Relaxed structures: TaMo3Se8

Sheets with different numbers of (100) layers were taken from layered TaMo3Se8, stacked as in the bulk. Indices refer to the conventional cell of the ordered crystal (Cm). On the hexagonal axes of the simpler crystal in which Mo and Ta aren't told apart, (100) is of the type {0001}. Each sheet stands free in vacuum, and its atoms and in-plane lattice relaxed.

TaMo3Se8 (Cm), relaxed in rVV10:
{"group": "Cm", "cell": {"a": 13.034, "b": 3.403, "c": 11.797, "beta": 98.69}, "sites": [["Mo", "2a", 0.0001, 0, 0.1675], ["Mo", "2a", 0.0005, 0.5, 0.4134], ["Mo", "2a", 0.4998, 0, 0.9207], ["Se", "2a", 0.1293, 0, 0.858], ["Se", "2a", 0.1296, 0.5, 0.1069], ["Se", "2a", 0.1302, 0, 0.3537], ["Se", "2a", 0.1324, 0.5, 0.602], ["Se", "2a", 0.3685, 0, 0.5579], ["Se", "2a", 0.3702, 0, 0.0639], ["Se", "2a", 0.3704, 0.5, 0.8142], ["Se", "2a", 0.3704, 0.5, 0.3107], ["Ta", "2a", 0.0006, 0, 0.6646]]}

A sheet of TaMo3Se8 (Cm), 1 layer, relaxed in r2SCAN+D3(BJ):
12
Lattice="3.3536 0 0 0 11.6077 0 0 0 16.3996" pbc="T T F"
Se 1.677 4.883 6.534
Se 0 1.893 6.567
Se 0 7.756 6.553
Se 1.677 10.609 6.559
Mo 1.677 0.913 8.204
Ta 0 3.904 8.204
Mo 1.677 6.817 8.204
Mo 0 9.663 8.204
Se 0 1.893 9.84
Se 1.677 10.609 9.848
Se 1.677 4.883 9.873
Se 0 7.756 9.854

A sheet of TaMo3Se8 (Cm), 1 layer, relaxed in rVV10:
12
Lattice="3.396 0 0 0 11.7613 0 0 0 16.3996" pbc="T T F"
Se 0 1.92 6.532
Se 1.698 4.946 6.499
Se 0 7.858 6.52
Se 1.698 10.752 6.526
Mo 1.698 0.927 8.204
Ta 0 3.952 8.204
Mo 1.698 6.907 8.204
Mo 0 9.791 8.204
Se 0 1.92 9.875
Se 1.698 4.946 9.908
Se 0 7.858 9.887
Se 1.698 10.752 9.881

A sheet of TaMo3Se8 (Cm), 2 layers, relaxed in r2SCAN+D3(BJ):
24
Lattice="3.3485 0 0 0 11.603 0 0 0 22.8432" pbc="T T F"
Se 1.674 4.887 6.542
Se 0 1.893 6.591
Se 0 7.759 6.578
Se 1.674 10.612 6.589
Mo 1.674 0.918 8.239
Ta 0 3.903 8.22
Mo 1.674 6.815 8.227
Mo 0 9.664 8.235
Se 0 1.91 9.865
Se 1.674 4.879 9.888
Se 0 7.75 9.871
Se 1.674 10.612 9.878
Se 1.674 0.931 12.989
Se 0 3.904 12.958
Se 1.674 6.775 12.978
Se 0 9.636 12.978
Ta 1.674 2.929 14.625
Mo 0 5.838 14.622
Mo 1.674 8.687 14.617
Mo 0 11.543 14.615
Se 1.674 0.919 16.261
Se 0 3.909 16.306
Se 1.674 6.78 16.272
Se 0 9.634 16.265

A sheet of TaMo3Se8 (Cm), 2 layers, relaxed in rVV10:
24
Lattice="3.3955 0 0 0 11.7719 0 0 0 22.8432" pbc="T T F"
Se 0 1.918 6.526
Se 1.698 4.953 6.475
Se 0 7.869 6.515
Se 1.698 10.765 6.526
Mo 1.698 0.93 8.209
Ta 0 3.954 8.187
Mo 1.698 6.909 8.195
Mo 0 9.801 8.205
Se 0 1.937 9.868
Se 1.698 4.944 9.889
Se 0 7.858 9.873
Se 1.698 10.765 9.88
Se 1.698 0.95 12.985
Se 0 3.961 12.957
Se 1.698 6.875 12.976
Se 0 9.782 12.975
Mo 1.698 8.817 14.647
Mo 0 11.717 14.645
Ta 1.698 2.97 14.658
Mo 0 5.925 14.653
Se 1.698 0.937 16.327
Se 1.698 6.882 16.336
Se 0 9.78 16.328
Se 0 3.968 16.373
